Relaxed structures: Sn4S7Se

Biaxial strain was applied to Sn4S7Se in the (10-10) plane. Positive strain is tensile. Indices refer to the conventional cell of the ordered crystal (R3m). On the cubic axes of the simpler crystal in which S and Se aren't told apart, (10-10) is of the type {211}. The atoms and the rest of the lattice relaxed, so that the only stress is the imposed one.

Sn4S7Se (R3m), -0.8% biaxial strain in the (10-10) plane, relaxed in LDA (VASP):
{"group": "Cm", "cell": {"a": 12.485, "b": 7.264, "c": 7.224, "beta": 124.1}, "sites": [["S", "2a", 0.1234, 0.5, 0.87], ["S", "2a", 0.1248, 0.5, 0.3724], ["S", "2a", 0.1288, 0, 0.3792], ["S", "4b", 0.3734, 0.2483, 0.8712], ["S", "4b", 0.3779, 0.2491, 0.3767], ["Se", "2a", 0.1174, 0, 0.8855], ["Sn", "2a", 0.3761, 0, 0.6242], ["Sn", "2a", 0.3763, 0, 0.1259], ["Sn", "4b", 0.1252, 0.251, 0.6235]]}

Sn4S7Se (R3m), -1.6% biaxial strain in the (10-10) plane, relaxed in LDA (VASP):
{"group": "Cm", "cell": {"a": 12.42, "b": 7.206, "c": 7.184, "beta": 123.45}, "sites": [["S", "2a", 0.1225, 0.5, 0.8705], ["S", "2a", 0.1247, 0.5, 0.3698], ["S", "2a", 0.1299, 0, 0.3784], ["S", "4b", 0.3728, 0.2506, 0.8702], ["S", "4b", 0.3785, 0.2515, 0.3778], ["Se", "2a", 0.1177, 0, 0.8884], ["Sn", "2a", 0.3762, 0, 0.6243], ["Sn", "2a", 0.3763, 0, 0.1259], ["Sn", "4b", 0.1252, 0.2509, 0.6233]]}

Sn4S7Se (R3m), -2.4% biaxial strain in the (10-10) plane, relaxed in LDA (VASP):
{"group": "Cm", "cell": {"a": 12.357, "b": 7.147, "c": 7.145, "beta": 122.77}, "sites": [["S", "2a", 0.1215, 0.5, 0.871], ["S", "2a", 0.1245, 0.5, 0.367], ["S", "2a", 0.131, 0, 0.3777], ["S", "4b", 0.372, 0.2529, 0.8692], ["S", "4b", 0.3791, 0.2539, 0.3788], ["Se", "2a", 0.1179, 0, 0.8913], ["Sn", "2a", 0.3762, 0, 0.126], ["Sn", "2a", 0.3763, 0, 0.6245], ["Sn", "4b", 0.1251, 0.2508, 0.6231]]}

Sn4S7Se (R3m), -2.4% biaxial strain in the (10-10) plane, other dimensions held, relaxed in LDA (VASP):
{"group": "Cm", "cell": {"a": 12.285, "b": 7.147, "c": 7.151, "beta": 123.63}, "sites": [["S", "2a", 0.1245, 0.5, 0.874], ["S", "2a", 0.1265, 0.5, 0.37], ["S", "2a", 0.128, 0, 0.3749], ["S", "4b", 0.3746, 0.2525, 0.8721], ["S", "4b", 0.3766, 0.2535, 0.376], ["Se", "2a", 0.1157, 0, 0.8881], ["Sn", "2a", 0.3762, 0, 0.1259], ["Sn", "2a", 0.3763, 0, 0.6243], ["Sn", "4b", 0.1252, 0.2508, 0.6234]]}
